Relaxed structures: Pt2CuAl

In Pt2CuAl, one Cu atom in 8 was replaced by Li, Zn or Ag. All runs used one cell of 32 atoms, in which the atoms and the lattice relaxed.

Pt2CuAl (Pmmm), relaxed in r2SCAN+rVV10:
{"group": "Pmmm", "cell": {"a": 2.831, "b": 3.421, "c": 5.622}, "sites": [["Al", "1h", 0.5, 0.5, 0.5], ["Cu", "1f", 0.5, 0.5, 0], ["Pt", "2q", 0, 0, 0.251]]}

Li substituting for Cu in Pt2CuAl (Pmmm), 1 in 8, relaxed in r2SCAN:
{"group": "Fmmm", "cell": {"a": 11.29, "b": 11.361, "c": 13.685}, "sites": [["Al", "8d", 0.25, 0, 0.25], ["Al", "8e", 0.25, 0.25, 0], ["Al", "8f", 0.25, 0.25, 0.25], ["Al", "8g", 0.2491, 0, 0], ["Cu", "4a", 0, 0, 0], ["Cu", "8c", 0, 0.25, 0.25], ["Cu", "8h", 0, 0.2493, 0], ["Cu", "8i", 0, 0, 0.2513], ["Li", "4b", 0, 0, 0.5], ["Pt", "32p", 0.1254, 0.1249, 0.376], ["Pt", "32p", 0.1257, 0.125, 0.1256]]}

Li substituting for Cu in Pt2CuAl (Pmmm), 1 in 8, relaxed in PBEsol:
{"group": "Fmmm", "cell": {"a": 11.221, "b": 11.312, "c": 13.686}, "sites": [["Al", "8d", 0.25, 0, 0.25], ["Al", "8e", 0.25, 0.25, 0], ["Al", "8f", 0.25, 0.25, 0.25], ["Al", "8g", 0.2491, 0, 0], ["Cu", "4a", 0, 0, 0], ["Cu", "8c", 0, 0.25, 0.25], ["Cu", "8h", 0, 0.2492, 0], ["Cu", "8i", 0, 0, 0.2513], ["Li", "4b", 0, 0, 0.5], ["Pt", "32p", 0.125, 0.125, 0.376], ["Pt", "32p", 0.1253, 0.125, 0.1256]]}

Li substituting for Cu in Pt2CuAl (Pmmm), 1 in 8, relaxed in r2SCAN+rVV10:
{"group": "Fmmm", "cell": {"a": 11.248, "b": 11.323, "c": 13.645}, "sites": [["Al", "8d", 0.25, 0, 0.25], ["Al", "8e", 0.25, 0.25, 0], ["Al", "8f", 0.25, 0.25, 0.25], ["Al", "8g", 0.2491, 0, 0], ["Cu", "4a", 0, 0, 0], ["Cu", "8c", 0, 0.25, 0.25], ["Cu", "8h", 0, 0.2492, 0], ["Cu", "8i", 0, 0, 0.2512], ["Li", "4b", 0, 0, 0.5], ["Pt", "32p", 0.1251, 0.1249, 0.376], ["Pt", "32p", 0.1255, 0.125, 0.1256]]}

Li substituting for Cu in Pt2CuAl (Pmmm), 1 in 8, relaxed in HSE06:
{"group": "Fmmm", "cell": {"a": 11.339, "b": 11.393, "c": 13.598}, "sites": [["Al", "8d", 0.25, 0, 0.25], ["Al", "8e", 0.25, 0.25, 0], ["Al", "8f", 0.25, 0.25, 0.25], ["Al", "8g", 0.2491, 0, 0], ["Cu", "4a", 0, 0, 0], ["Cu", "8c", 0, 0.25, 0.25], ["Cu", "8h", 0, 0.2489, 0], ["Cu", "8i", 0, 0, 0.2511], ["Li", "4b", 0, 0, 0.5], ["Pt", "32p", 0.1261, 0.1247, 0.3764], ["Pt", "32p", 0.1269, 0.1251, 0.1256]]}

Zn substituting for Cu in Pt2CuAl (Pmmm), 1 in 8, relaxed in r2SCAN:
{"group": "Fmmm", "cell": {"a": 11.322, "b": 11.388, "c": 13.694}, "sites": [["Al", "8d", 0.25, 0, 0.25], ["Al", "8e", 0.25, 0.25, 0], ["Al", "8f", 0.25, 0.25, 0.25], ["Al", "8g", 0.2453, 0, 0], ["Cu", "4a", 0, 0, 0], ["Cu", "8c", 0, 0.25, 0.25], ["Cu", "8h", 0, 0.2471, 0], ["Cu", "8i", 0, 0, 0.2506], ["Pt", "32p", 0.1258, 0.1251, 0.1261], ["Pt", "32p", 0.126, 0.1252, 0.3759], ["Zn", "4b", 0, 0, 0.5]]}

Zn substituting for Cu in Pt2CuAl (Pmmm), 1 in 8, relaxed in PBEsol:
{"group": "Fmmm", "cell": {"a": 11.251, "b": 11.333, "c": 13.707}, "sites": [["Al", "8d", 0.25, 0, 0.25], ["Al", "8e", 0.25, 0.25, 0], ["Al", "8f", 0.25, 0.25, 0.25], ["Al", "8g", 0.2452, 0, 0], ["Cu", "4a", 0, 0, 0], ["Cu", "8c", 0, 0.25, 0.25], ["Cu", "8h", 0, 0.2472, 0], ["Cu", "8i", 0, 0, 0.2507], ["Pt", "32p", 0.1253, 0.1251, 0.126], ["Pt", "32p", 0.1256, 0.1252, 0.3758], ["Zn", "4b", 0, 0, 0.5]]}

Zn substituting for Cu in Pt2CuAl (Pmmm), 1 in 8, relaxed in r2SCAN+rVV10:
{"group": "Fmmm", "cell": {"a": 11.286, "b": 11.353, "c": 13.643}, "sites": [["Al", "8d", 0.25, 0, 0.25], ["Al", "8e", 0.25, 0.25, 0], ["Al", "8f", 0.25, 0.25, 0.25], ["Al", "8g", 0.2453, 0, 0], ["Cu", "4a", 0, 0, 0], ["Cu", "8c", 0, 0.25, 0.25], ["Cu", "8h", 0, 0.2472, 0], ["Cu", "8i", 0, 0, 0.2506], ["Pt", "32p", 0.1256, 0.1251, 0.1261], ["Pt", "32p", 0.1258, 0.1252, 0.3759], ["Zn", "4b", 0, 0, 0.5]]}

Zn substituting for Cu in Pt2CuAl (Pmmm), 1 in 8, relaxed in HSE06:
{"group": "Fmmm", "cell": {"a": 11.367, "b": 11.408, "c": 13.637}, "sites": [["Al", "8d", 0.25, 0, 0.25], ["Al", "8e", 0.25, 0.25, 0], ["Al", "8f", 0.25, 0.25, 0.25], ["Al", "8g", 0.2449, 0, 0], ["Cu", "4a", 0, 0, 0], ["Cu", "8c", 0, 0.25, 0.25], ["Cu", "8h", 0, 0.247, 0], ["Cu", "8i", 0, 0, 0.2506], ["Pt", "32p", 0.1269, 0.1252, 0.1261], ["Pt", "32p", 0.1269, 0.1251, 0.3762], ["Zn", "4b", 0, 0, 0.5]]}

Ag substituting for Cu in Pt2CuAl (Pmmm), 1 in 8, relaxed in r2SCAN:
{"group": "Fmmm", "cell": {"a": 11.357, "b": 11.39, "c": 13.788}, "sites": [["Ag", "4b", 0, 0, 0.5], ["Al", "8d", 0.25, 0, 0.25], ["Al", "8e", 0.25, 0.25, 0], ["Al", "8f", 0.25, 0.25, 0.25], ["Al", "8g", 0.2478, 0, 0], ["Cu", "4a", 0, 0, 0], ["Cu", "8c", 0, 0.25, 0.25], ["Cu", "8h", 0, 0.2485, 0.5], ["Cu", "8i", 0, 0, 0.2501], ["Pt", "32p", 0.1247, 0.1245, 0.1242], ["Pt", "32p", 0.1288, 0.1273, 0.3706]]}

Ag substituting for Cu in Pt2CuAl (Pmmm), 1 in 8, relaxed in PBEsol:
{"group": "Fmmm", "cell": {"a": 11.27, "b": 11.334, "c": 13.808}, "sites": [["Ag", "4b", 0, 0, 0.5], ["Al", "8d", 0.25, 0, 0.25], ["Al", "8e", 0.25, 0.25, 0], ["Al", "8f", 0.25, 0.25, 0.25], ["Al", "8g", 0.2483, 0, 0], ["Cu", "4a", 0, 0, 0], ["Cu", "8c", 0, 0.25, 0.25], ["Cu", "8h", 0, 0.2485, 0.5], ["Cu", "8i", 0, 0, 0.2498], ["Pt", "32p", 0.1244, 0.1246, 0.1242], ["Pt", "32p", 0.128, 0.1272, 0.3707]]}

Ag substituting for Cu in Pt2CuAl (Pmmm), 1 in 8, relaxed in r2SCAN+rVV10:
{"group": "Fmmm", "cell": {"a": 11.309, "b": 11.35, "c": 13.753}, "sites": [["Ag", "4b", 0, 0, 0.5], ["Al", "8d", 0.25, 0, 0.25], ["Al", "8e", 0.25, 0.25, 0], ["Al", "8f", 0.25, 0.25, 0.25], ["Al", "8g", 0.248, 0, 0], ["Cu", "4a", 0, 0, 0], ["Cu", "8c", 0, 0.25, 0.25], ["Cu", "8h", 0, 0.2485, 0.5], ["Cu", "8i", 0, 0, 0.25], ["Pt", "32p", 0.1245, 0.1245, 0.1242], ["Pt", "32p", 0.1284, 0.1273, 0.3706]]}

Ag substituting for Cu in Pt2CuAl (Pmmm), 1 in 8, relaxed in HSE06:
{"group": "Fmmm", "cell": {"a": 11.418, "b": 11.418, "c": 13.699}, "sites": [["Ag", "4b", 0, 0, 0.5], ["Al", "8c", 0, 0.25, 0.25], ["Al", "8e", 0.25, 0.25, 0], ["Al", "8f", 0.25, 0.25, 0.25], ["Al", "8h", 0, 0.2478, 0], ["Cu", "4a", 0, 0, 0], ["Cu", "8d", 0.25, 0, 0.25], ["Cu", "8g", 0.2485, 0, 0.5], ["Cu", "8i", 0, 0, 0.2502], ["Pt", "32p", 0.1246, 0.1257, 0.1244], ["Pt", "32p", 0.1271, 0.1299, 0.3709]]}
